Relaxed structures: HfAu4Ga

In HfAu4Ga, every Ga atom was replaced by Al, Si or Zn. Each began in the structure of HfAu4Ga, and the atoms and the lattice relaxed within its symmetry.

HfAu4Ga (Cmmm), relaxed in rMS-RPBEl (VASP):
{"group": "Cmmm", "cell": {"a": 4.913, "b": 8.651, "c": 4.906}, "sites": [["Au", "4i", 0, 0.3343, 0], ["Au", "4j", 0, 0.1639, 0.5], ["Ga", "2c", 0, 0.5, 0.5], ["Hf", "2a", 0, 0, 0]]}

HfAu4Ga (Cmmm), relaxed in HSE06 (our DFT code):
{"group": "Cmmm", "cell": {"a": 4.95, "b": 8.701, "c": 4.923}, "sites": [["Au", "4i", 0, 0.3346, 0], ["Au", "4j", 0, 0.1638, 0.5], ["Ga", "2c", 0, 0.5, 0.5], ["Hf", "2a", 0, 0, 0]]}

HfAu4Ga (Cmmm), relaxed in HSE03 (our DFT code):
{"group": "Cmmm", "cell": {"a": 4.956, "b": 8.709, "c": 4.93}, "sites": [["Au", "4i", 0, 0.3345, 0], ["Au", "4j", 0, 0.1637, 0.5], ["Ga", "2c", 0, 0.5, 0.5], ["Hf", "2a", 0, 0, 0]]}

HfAu4Al (Cmmm), relaxed in r2SCAN (our DFT code):
{"group": "Cmmm", "cell": {"a": 4.921, "b": 8.641, "c": 4.913}, "sites": [["Al", "2c", 0, 0.5, 0.5], ["Au", "4i", 0, 0.3364, 0], ["Au", "4j", 0, 0.1646, 0.5], ["Hf", "2a", 0, 0, 0]]}

HfAu4Al (Cmmm), relaxed in HSE06 (our DFT code):
{"group": "Cmmm", "cell": {"a": 4.916, "b": 8.651, "c": 4.916}, "sites": [["Al", "2c", 0, 0.5, 0.5], ["Au", "4i", 0, 0.3361, 0], ["Au", "4j", 0, 0.1647, 0.5], ["Hf", "2a", 0, 0, 0]]}

HfAu4Al (Cmmm), relaxed in HSE03 (our DFT code):
{"group": "Cmmm", "cell": {"a": 4.92, "b": 8.66, "c": 4.92}, "sites": [["Al", "2c", 0, 0.5, 0.5], ["Au", "4i", 0, 0.3361, 0], ["Au", "4j", 0, 0.1646, 0.5], ["Hf", "2a", 0, 0, 0]]}

HfAu4Si (Cmmm), unstable to distortion according to a learned potential, relaxed in r2SCAN (our DFT code):
{"group": "Cmmm", "cell": {"a": 4.99, "b": 8.557, "c": 4.997}, "sites": [["Au", "4i", 0, 0.3344, 0], ["Au", "4j", 0, 0.1648, 0.5], ["Hf", "2a", 0, 0, 0], ["Si", "2c", 0, 0.5, 0.5]]}

HfAu4Si (Cmmm), unstable to distortion according to a learned potential, relaxed in HSE06 (our DFT code):
{"group": "Cmmm", "cell": {"a": 4.968, "b": 8.612, "c": 4.987}, "sites": [["Au", "4i", 0, 0.3343, 0], ["Au", "4j", 0, 0.1649, 0.5], ["Hf", "2a", 0, 0, 0], ["Si", "2c", 0, 0.5, 0.5]]}

HfAu4Si (Cmmm), unstable to distortion according to a learned potential, relaxed in HSE03 (our DFT code):
{"group": "Cmmm", "cell": {"a": 4.972, "b": 8.622, "c": 4.99}, "sites": [["Au", "4i", 0, 0.3343, 0], ["Au", "4j", 0, 0.1648, 0.5], ["Hf", "2a", 0, 0, 0], ["Si", "2c", 0, 0.5, 0.5]]}

HfAu4Zn (Cmmm), relaxed in r2SCAN (our DFT code):
{"group": "Cmmm", "cell": {"a": 4.885, "b": 8.75, "c": 4.9}, "sites": [["Au", "4i", 0, 0.337, 0], ["Au", "4j", 0, 0.1619, 0.5], ["Hf", "2a", 0, 0, 0], ["Zn", "2c", 0, 0.5, 0.5]]}

HfAu4Zn (Cmmm), relaxed in rMS-RPBEl (VASP):
{"group": "Cmmm", "cell": {"a": 4.866, "b": 8.684, "c": 4.883}, "sites": [["Au", "4i", 0, 0.3363, 0], ["Au", "4j", 0, 0.1627, 0.5], ["Hf", "2a", 0, 0, 0], ["Zn", "2c", 0, 0.5, 0.5]]}

HfAu4Zn (Cmmm), relaxed in HSE06 (our DFT code):
{"group": "Cmmm", "cell": {"a": 4.877, "b": 8.796, "c": 4.901}, "sites": [["Au", "4i", 0, 0.3366, 0], ["Au", "4j", 0, 0.1616, 0.5], ["Hf", "2a", 0, 0, 0], ["Zn", "2c", 0, 0.5, 0.5]]}

HfAu4Zn (Cmmm), relaxed in HSE03 (our DFT code):
{"group": "Cmmm", "cell": {"a": 4.885, "b": 8.792, "c": 4.909}, "sites": [["Au", "4i", 0, 0.3366, 0], ["Au", "4j", 0, 0.1618, 0.5], ["Hf", "2a", 0, 0, 0], ["Zn", "2c", 0, 0.5, 0.5]]}

HfAu4Si (Cmmm), held on the lattice of HfAu4Ga, relaxed in PBEsol (our DFT code):
{"group": "Cmmm", "cell": {"a": 4.898, "b": 8.654, "c": 4.892}, "sites": [["Au", "4i", 0, 0.3348, 0], ["Au", "4j", 0, 0.1641, 0.5], ["Hf", "2a", 0, 0, 0], ["Si", "2c", 0, 0.5, 0.5]]}

HfAu4Si (Cmmm), held on the lattice of HfAu4Ga, relaxed in r2SCAN (our DFT code):
{"group": "Cmmm", "cell": {"a": 4.94, "b": 8.696, "c": 4.931}, "sites": [["Au", "4i", 0, 0.3349, 0], ["Au", "4j", 0, 0.1637, 0.5], ["Hf", "2a", 0, 0, 0], ["Si", "2c", 0, 0.5, 0.5]]}

HfAu4Si (Cmmm), held on the lattice of HfAu4Ga, relaxed in HSE06 (our DFT code):
{"group": "Cmmm", "cell": {"a": 4.948, "b": 8.705, "c": 4.922}, "sites": [["Au", "4i", 0, 0.3348, 0], ["Au", "4j", 0, 0.1642, 0.5], ["Hf", "2a", 0, 0, 0], ["Si", "2c", 0, 0.5, 0.5]]}

HfAu4Si (Cmmm), held on the lattice of HfAu4Ga, relaxed in HSE03 (our DFT code):
{"group": "Cmmm", "cell": {"a": 4.955, "b": 8.71, "c": 4.93}, "sites": [["Au", "4i", 0, 0.3347, 0], ["Au", "4j", 0, 0.1641, 0.5], ["Hf", "2a", 0, 0, 0], ["Si", "2c", 0, 0.5, 0.5]]}
